Relaxed structures: WTi3O8

One point defect at a time was put into WTi3O8: O vacancy (site 1 of 3); Ti vacancy (site 2 of 2). The perfect cell has 36 atoms. Its lattice was held, and the atoms relaxed.

A neutral O vacancy (site 1 of 3) in WTi3O8 (Immm), 36-atom cell, spin-polarized, relaxed in r2SCAN:
{"group": "Imm2", "cell": {"a": 6.626, "b": 17.781, "c": 6.528}, "sites": [["O", "2a", 0, 0, 0.2986], ["O", "2a", 0, 0, 0.7052], ["O", "2b", 0, 0.5, 0.3356], ["O", "4d", 0, 0.1626, 0.7015], ["O", "4d", 0, 0.1636, 0.3015], ["O", "4d", 0, 0.3291, 0.2897], ["O", "4d", 0, 0.3346, 0.6944], ["O", "8e", 0.192, 0.4201, 0.9941], ["O", "8e", 0.2025, 0.2479, 0.9962], ["O", "8e", 0.2064, 0.0802, 0.0066], ["Ti", "2b", 0, 0.5, 0.0549], ["Ti", "4d", 0, 0.0837, 0.5], ["Ti", "4d", 0, 0.1655, 0.0025], ["Ti", "4d", 0, 0.2431, 0.5029], ["Ti", "4d", 0, 0.4033, 0.4775], ["W", "2a", 0, 0, 0.0033], ["W", "4d", 0, 0.3296, 0.9884]]}

A neutral O vacancy (site 1 of 3) in WTi3O8 (Immm), 36-atom cell, spin-polarized, relaxed in PBEsol (doubtful):
{"group": "Imm2", "cell": {"a": 6.648, "b": 17.559, "c": 6.532}, "sites": [["O", "2a", 0, 0, 0.2969], ["O", "2a", 0, 0, 0.7018], ["O", "2b", 0, 0.5, 0.3288], ["O", "4d", 0, 0.1578, 0.7053], ["O", "4d", 0, 0.1654, 0.3026], ["O", "4d", 0, 0.3259, 0.2864], ["O", "4d", 0, 0.3392, 0.6976], ["O", "8e", 0.1918, 0.4186, 0.9932], ["O", "8e", 0.208, 0.0785, 0.0053], ["O", "8e", 0.2126, 0.2484, 0.0033], ["Ti", "2b", 0, 0.5, 0.0486], ["Ti", "4d", 0, 0.084, 0.4935], ["Ti", "4d", 0, 0.1708, 0.0012], ["Ti", "4d", 0, 0.2423, 0.518], ["Ti", "4d", 0, 0.4032, 0.4696], ["W", "2a", 0, 0, 0.9975], ["W", "4d", 0, 0.3262, 0.9864]]}

A neutral Ti vacancy (site 2 of 2) in WTi3O8 (Immm), 36-atom cell, spin-polarized, relaxed in r2SCAN:
{"group": "Immm", "cell": {"a": 6.528, "b": 6.626, "c": 17.781}, "sites": [["O", "4e", 0.1983, 0.5, 0.5], ["O", "4f", 0.1867, 0.5, 0], ["O", "8l", 0, 0.1929, 0.0816], ["O", "8l", 0, 0.1936, 0.2503], ["O", "8l", 0, 0.207, 0.4071], ["O", "8m", 0.1967, 0.5, 0.3318], ["O", "8m", 0.2013, 0.5, 0.1685], ["Ti", "4i", 0, 0, 0.1723], ["Ti", "4j", 0, 0.5, 0.0759], ["Ti", "4j", 0, 0.5, 0.2502], ["Ti", "4j", 0, 0.5, 0.4149], ["W", "2a", 0, 0, 0], ["W", "4i", 0, 0, 0.3436]]}

A neutral Ti vacancy (site 2 of 2) in WTi3O8 (Immm), 36-atom cell, spin-polarized, relaxed in PBEsol (doubtful):
{"group": "Immm", "cell": {"a": 6.532, "b": 6.648, "c": 17.559}, "sites": [["O", "4e", 0.1998, 0.5, 0.5], ["O", "4f", 0.1871, 0.5, 0], ["O", "8l", 0, 0.1941, 0.2507], ["O", "8l", 0, 0.1942, 0.0818], ["O", "8l", 0, 0.2084, 0.4077], ["O", "8m", 0.1974, 0.5, 0.3323], ["O", "8m", 0.2015, 0.5, 0.1686], ["Ti", "4i", 0, 0, 0.1716], ["Ti", "4j", 0, 0.5, 0.0764], ["Ti", "4j", 0, 0.5, 0.25], ["Ti", "4j", 0, 0.5, 0.4146], ["W", "2a", 0, 0, 0], ["W", "4i", 0, 0, 0.3434]]}
